Relaxed structures: BaZn2Al

One point defect at a time was put into BaZn2Al: Al vacancy; Zn-on-Al antisite; Al-on-Zn antisite. The perfect cell has 32 atoms. Its lattice was held, and the atoms relaxed.

BaZn2Al (R-3m), relaxed in PBEsol:
{"group": "R-3m", "cell": {"a": 4.39, "c": 17.43}, "sites": [["Al", "3b", 0, 0, 0.5], ["Ba", "3a", 0, 0, 0], ["Zn", "6c", 0, 0, 0.1979]]}

A neutral Al vacancy in BaZn2Al (R-3m), 32-atom cell, relaxed in r2SCAN:
{"group": "R-3m", "cell": {"a": 8.838, "c": 35.65}, "sites": [["Al", "3a", 0, 0, 0], ["Al", "9d", 0, 0.5, 0.5], ["Al", "9e", 0, 0.5, 0], ["Ba", "6c", 0, 0, 0.2497], ["Ba", "18h", 0.0011, 0.5005, 0.7492], ["Zn", "6c", 0, 0, 0.1536], ["Zn", "6c", 0, 0, 0.3487], ["Zn", "18h", 0.0005, 0.5002, 0.3491], ["Zn", "18h", 0.0092, 0.5046, 0.1544]]}

A neutral Al vacancy in BaZn2Al (R-3m), 32-atom cell, relaxed in PBEsol:
{"group": "R-3m", "cell": {"a": 8.781, "c": 34.861}, "sites": [["Al", "3a", 0, 0, 0], ["Al", "9d", 0, 0.5, 0.5], ["Al", "9e", 0, 0.5, 0], ["Ba", "6c", 0, 0, 0.2494], ["Ba", "18h", 0.0015, 0.5007, 0.7493], ["Zn", "6c", 0, 0, 0.1525], ["Zn", "6c", 0, 0, 0.3489], ["Zn", "18h", 0.0004, 0.5002, 0.3495], ["Zn", "18h", 0.0111, 0.5055, 0.154]]}

A neutral Zn-on-Al antisite in BaZn2Al (R-3m), 32-atom cell, relaxed in r2SCAN:
{"group": "R-3m", "cell": {"a": 8.838, "c": 35.65}, "sites": [["Al", "3a", 0, 0, 0], ["Al", "9d", 0, 0.5, 0.5], ["Al", "9e", 0, 0.5, 0], ["Ba", "6c", 0, 0, 0.2495], ["Ba", "18h", 0.0009, 0.5005, 0.7495], ["Zn", "3b", 0, 0, 0.5], ["Zn", "6c", 0, 0, 0.1522], ["Zn", "6c", 0, 0, 0.3484], ["Zn", "18h", 0.0004, 0.5002, 0.3489], ["Zn", "18h", 0.0043, 0.5022, 0.1533]]}

A neutral Zn-on-Al antisite in BaZn2Al (R-3m), 32-atom cell, relaxed in PBEsol:
{"group": "R-3m", "cell": {"a": 8.781, "c": 34.861}, "sites": [["Al", "3a", 0, 0, 0], ["Al", "9d", 0, 0.5, 0.5], ["Al", "9e", 0, 0.5, 0], ["Ba", "6c", 0, 0, 0.2493], ["Ba", "18h", 0.0009, 0.5004, 0.7496], ["Zn", "3b", 0, 0, 0.5], ["Zn", "6c", 0, 0, 0.1515], ["Zn", "6c", 0, 0, 0.3487], ["Zn", "18h", 0.0003, 0.5002, 0.3492], ["Zn", "18h", 0.0045, 0.5022, 0.1527]]}

A neutral Al-on-Zn antisite in BaZn2Al (R-3m), 32-atom cell, relaxed in r2SCAN:
{"group": "R3m", "cell": {"a": 8.838, "c": 35.65}, "sites": [["Al", "3a", 0, 0, 0.1039], ["Al", "3a", 0, 0, 0.2519], ["Al", "3a", 0, 0, 0.7508], ["Al", "9b", 0.0011, 0.5006, 0.2492], ["Al", "9b", 0.1671, 0.3343, 0.081], ["Ba", "3a", 0, 0, 0.0013], ["Ba", "3a", 0, 0, 0.4991], ["Ba", "9b", 0.002, 0.501, 0.5003], ["Ba", "9b", 0.1671, 0.3341, 0.3331], ["Zn", "3a", 0, 0, 0.4007], ["Zn", "3a", 0, 0, 0.5984], ["Zn", "3a", 0, 0, 0.904], ["Zn", "9b", 0.0001, 0.5001, 0.9018], ["Zn", "9b", 0.0004, 0.5002, 0.5983], ["Zn", "9b", 0.167, 0.3339, 0.7343], ["Zn", "9b", 0.1671, 0.3342, 0.4319]]}

A neutral Al-on-Zn antisite in BaZn2Al (R-3m), 32-atom cell, relaxed in PBEsol:
{"group": "R3m", "cell": {"a": 8.781, "c": 34.861}, "sites": [["Al", "3a", 0, 0, 0.1049], ["Al", "3a", 0, 0, 0.2509], ["Al", "3a", 0, 0, 0.7498], ["Al", "9b", 0.0011, 0.5005, 0.2495], ["Al", "9b", 0.1672, 0.3344, 0.0811], ["Ba", "3a", 0, 0, 0.0012], ["Ba", "3a", 0, 0, 0.4992], ["Ba", "9b", 0.0037, 0.5019, 0.5005], ["Ba", "9b", 0.167, 0.3341, 0.333], ["Zn", "3a", 0, 0, 0.4001], ["Zn", "3a", 0, 0, 0.599], ["Zn", "3a", 0, 0, 0.9034], ["Zn", "9b", 0.0001, 0.5, 0.9011], ["Zn", "9b", 0.0003, 0.5001, 0.599], ["Zn", "9b", 0.167, 0.3339, 0.7339], ["Zn", "9b", 0.1671, 0.3342, 0.4324]]}
